Relaxed structures: In5GaP6

One point defect at a time was put into In5GaP6: Ga-on-P antisite (site 1 of 6); In vacancy (site 3 of 5). The perfect cell has 36 atoms. Its lattice was held, and the atoms relaxed.

A neutral Ga-on-P antisite (site 1 of 6) in In5GaP6 (P3m1), 36-atom cell, spin-polarized, relaxed in r2SCAN (VASP):
{"group": "P31m", "cell": {"a": 7.124, "c": 20.328}, "sites": [["Ga", "1a", 0, 0, 0.4981], ["Ga", "1a", 0, 0, 0.7112], ["Ga", "2b", "1/3", "2/3", 0.4964], ["In", "1a", 0, 0, 0.1682], ["In", "1a", 0, 0, 0.8364], ["In", "2b", "1/3", "2/3", 0.1706], ["In", "2b", "1/3", "2/3", 0.8314], ["In", "3c", 0, 0.3322, 0.3378], ["In", "3c", 0, 0.3336, 0.657], ["In", "3c", 0, 0.3365, 0.0018], ["P", "1a", 0, 0, 0.0432], ["P", "1a", 0, 0, 0.3818], ["P", "2b", "1/3", "2/3", 0.0459], ["P", "2b", "1/3", "2/3", 0.3802], ["P", "2b", "1/3", "2/3", 0.7045], ["P", "3c", 0, 0.332, 0.2129], ["P", "3c", 0, 0.3361, 0.5313], ["P", "3c", 0, 0.3371, 0.877]]}

A neutral Ga-on-P antisite (site 1 of 6) in In5GaP6 (P3m1), 36-atom cell, spin-polarized, relaxed in PBEsol (VASP):
{"group": "P31m", "cell": {"a": 7.094, "c": 20.234}, "sites": [["Ga", "1a", 0, 0, 0.4985], ["Ga", "1a", 0, 0, 0.7117], ["Ga", "2b", "1/3", "2/3", 0.4967], ["In", "1a", 0, 0, 0.1679], ["In", "1a", 0, 0, 0.8369], ["In", "2b", "1/3", "2/3", 0.1708], ["In", "2b", "1/3", "2/3", 0.831], ["In", "3c", 0, 0.3321, 0.3378], ["In", "3c", 0, 0.3332, 0.657], ["In", "3c", 0, 0.3368, 0.0018], ["P", "1a", 0, 0, 0.0429], ["P", "1a", 0, 0, 0.3818], ["P", "2b", "1/3", "2/3", 0.0459], ["P", "2b", "1/3", "2/3", 0.3802], ["P", "2b", "1/3", "2/3", 0.7043], ["P", "3c", 0, 0.3317, 0.2128], ["P", "3c", 0, 0.336, 0.5312], ["P", "3c", 0, 0.3374, 0.8769]]}

A neutral In vacancy (site 3 of 5) in In5GaP6 (P3m1), 36-atom cell, spin-polarized, relaxed in r2SCAN (VASP):
{"group": "P31m", "cell": {"a": 7.124, "c": 20.328}, "sites": [["Ga", "3c", 0, 0.6612, 0.5026], ["In", "1a", 0, 0, 0.3398], ["In", "1a", 0, 0, 0.9997], ["In", "2b", "1/3", "2/3", 0.3405], ["In", "2b", "1/3", "2/3", 0.6664], ["In", "2b", "1/3", "2/3", 0.9968], ["In", "3c", 0, 0.6658, 0.1691], ["In", "3c", 0, 0.6707, 0.8252], ["P", "1a", 0, 0, 0.2135], ["P", "1a", 0, 0, 0.5301], ["P", "1a", 0, 0, 0.8751], ["P", "2b", "1/3", "2/3", 0.2142], ["P", "2b", "1/3", "2/3", 0.5381], ["P", "2b", "1/3", "2/3", 0.8711], ["P", "3c", 0, 0.665, 0.0433], ["P", "3c", 0, 0.6671, 0.3846], ["P", "3c", 0, 0.6991, 0.7008]]}

A neutral In vacancy (site 3 of 5) in In5GaP6 (P3m1), 36-atom cell, spin-polarized, relaxed in PBEsol (VASP) (doubtful):
{"group": "P31m", "cell": {"a": 7.094, "c": 20.234}, "sites": [["Ga", "3c", 0, 0.6723, 0.5052], ["In", "1a", 0, 0, 0.3397], ["In", "1a", 0, 0, 0.9995], ["In", "2b", "1/3", "2/3", 0.3421], ["In", "2b", "1/3", "2/3", 0.6652], ["In", "2b", "1/3", "2/3", 0.9954], ["In", "3c", 0, 0.6651, 0.169], ["In", "3c", 0, 0.6718, 0.8232], ["P", "1a", 0, 0, 0.213], ["P", "1a", 0, 0, 0.543], ["P", "1a", 0, 0, 0.8742], ["P", "2b", "1/3", "2/3", 0.2149], ["P", "2b", "1/3", "2/3", 0.5372], ["P", "2b", "1/3", "2/3", 0.869], ["P", "3c", 0, 0.6643, 0.0425], ["P", "3c", 0, 0.6688, 0.3859], ["P", "3c", 0, 0.7082, 0.6982]]}
